Relaxed structures: Mo6InAs

One point defect at a time was put into Mo6InAs: As vacancy; In vacancy; H interstitial. The perfect cell has 32 atoms. Its lattice was held, and the atoms relaxed.

Mo6InAs (Pm-3), relaxed in PBE (VASP):
{"group": "Pm-3", "cell": {"a": 5.04}, "sites": [["As", "1a", 0, 0, 0], ["In", "1b", 0.5, 0.5, 0.5], ["Mo", "6g", 0, 0.243, 0.5]]}

A neutral As vacancy in Mo6InAs (Pm-3), 32-atom cell, relaxed in PBE (VASP):
{"group": "Im-3", "cell": {"a": 10.08}, "sites": [["As", "6b", 0, 0, 0.5], ["In", "8c", 0.25, 0.25, 0.25], ["Mo", "24g", 0, 0.1209, 0.2433], ["Mo", "24g", 0, 0.378, 0.2487]]}

A neutral In vacancy in Mo6InAs (Pm-3), 32-atom cell, relaxed in PBE (VASP):
{"group": "Im-3", "cell": {"a": 10.08}, "sites": [["As", "8c", 0.25, 0.25, 0.25], ["In", "6b", 0, 0, 0.5], ["Mo", "24g", 0, 0.2392, 0.1236], ["Mo", "24g", 0, 0.2497, 0.3707]]}

A neutral H interstitial in Mo6InAs (Pm-3), 32-atom cell, relaxed in PBE (VASP):
{"group": "Imm2", "cell": {"a": 10.08, "b": 10.08, "c": 10.08}, "sites": [["As", "4d", 0, 0.2487, 0.5015], ["As", "4d", 0, 0.2488, 0.0051], ["H", "2b", 0, 0.5, 0.8729], ["In", "4c", 0.2498, 0.5, 0.7542], ["In", "4c", 0.2498, 0, 0.7558], ["Mo", "4c", 0.1214, 0, 0.5051], ["Mo", "4c", 0.1219, 0, 0.0046], ["Mo", "4c", 0.122, 0.5, 0.5032], ["Mo", "4c", 0.1256, 0.5, 0.0082], ["Mo", "4d", 0, 0.1267, 0.7537], ["Mo", "4d", 0, 0.128, 0.253], ["Mo", "4d", 0, 0.3671, 0.7446], ["Mo", "4d", 0, 0.3719, 0.2551], ["Mo", "8e", 0.2494, 0.2502, 0.1264], ["Mo", "8e", 0.2495, 0.2499, 0.8833]]}
